Orthorhombic Ti2Mo2CN3 from first principles

The starting structure is that of MoN (P6_3/mmc), with 1/2 of the Mo replaced by Ti and 1/4 of the N replaced by C in one ordered arrangement.

Method
The geometry is from PBEsol (VASP, 520 eV cutoff) under symmetry constraints. Values from the machine-learned potential MACE-MPA-0 follow a separate relaxation.

Computing times, on virtual CPUs of a shared server
Method | k-points | One run
PBEsol (VASP) | 12×12×12 | 4.5 min on 2 CPUs
r2SCAN (VASP) | 12×12×12 | 4.3 min on 6 CPUs
MACE-MPA-0 | n/a | under 1 s on 1 CPU
One run is the wall time to compute the 8-atom cell from scratch, at fixed geometry with those k-points, plus any analysis of its bands, orbitals and charges, which differs between methods.

The density of states is a broadened average over interpolated bands, and can be 20% or more from the value at the Fermi level itself. The formation energy's elemental references include diamond-cubic C.

Properties
Property | Method and value
Formation energy (eV/atom) | PBEsol gives −0.992, MACE-MPA-0 gives −0.821
Volume per atom (Å³) | PBEsol gives 9.81, MACE-MPA-0 gives 10.05
Bulk modulus (GPa) | MACE-MPA-0 gives 305
Density of states at E_F (states/eV per atom) | PBEsol gives 0.36

It has no band gap in PBEsol, and the states at the Fermi level are mainly Mo d and Ti d.

Stability
At 0 K, MACE-MPA-0 finds no imaginary vibration in a supercell of 32 atoms.

Structure
{"space_group": "Imm2 (No. 44)", "abc_angstrom": [2.867, 11.023, 4.967], "angles": [90, 90, 90], "sites": [["C", "2b", 0.5, 0, 0.163], ["N", "4d", 0, 0.2452, 0.3331], ["N", "2a", 0, 0, 0.6639], ["Ti", "4d", 0, 0.3771, 0.0019], ["Mo", "4d", 0, 0.1261, 0.0015]]}